Computed properties of Hf3TaC4 (P4/mmm)

Hf3TaC4 was modelled from Hf3TiC4 (P4/mmm; itself made from HfC by substitution) by replacing Ti by Ta.

How was it computed?
PBEsol: plane-wave DFT (our DFT code), gave the structure
PET-MAD-S 1.6: machine-learned potential, relaxed for itself
PBE: plane-wave DFT (VASP), relaxed for itself

Computing times, on virtual CPUs of a shared Intel Xeon (Granite Rapids) server
Method | k-points | One run
PBEsol (our DFT code) | 12×12×4 | 86 s on 1 CPU
PBE (VASP) | 12×12×4 | not given
r2SCAN+SOC (our DFT code) | 12×12×4 | 12 min on 2 CPUs
PET-MAD-S 1.6 | n/a | under 1 s on 1 CPU
One run is the wall time to compute the 8-atom cell from scratch, at fixed geometry with those k-points, plus any analysis of its bands, orbitals and charges, which differs between methods.

The density of states is a broadened average over interpolated bands, and can be 20% or more from the value at the Fermi level itself. The formation energy's elemental references include diamond-cubic C.

What does the calculation predict?
Property | PBEsol | PET-MAD-S 1.6 | PBE
Formation energy (eV/atom) | −0.944 | −1.036 | −0.941
Volume per atom (Å³) | 11.86 | 12.09 | 12.17
Bulk modulus (GPa) | 272 | 229 | n/a
Density of states at E_F (states/eV per atom) | 0.18 | n/a | 0.18
Shear modulus (GPa) | 210 | 168 | n/a
Highest phonon at Γ (cm⁻¹) | 666 | 628 | n/a

It has no band gap in PBEsol, and the states at the Fermi level are mainly C p, Hf d and Ta d.

What has been measured?
A sample of this composition has been made, with a cell that fits Fm-3m (Deadmore, 1966).

What is known of its stability?
At 0 K, PBEsol finds no imaginary vibration at the zone centre.

Where are the atoms?
The crystal is tetragonal (P4/mmm). Its primitive cell in fractional coordinates:
a, b, c = 3.227, 3.227, 9.11 Å; α, β, γ = 90°, 90°, 90°
C 0 0 0.5
C 0.5 0.5 0.7438
C 0 0 0
C 0.5 0.5 0.2562
Ta 0.5 0.5 0.5
Hf 0 0 0.2515
Hf 0 0 0.7485
Hf 0.5 0.5 0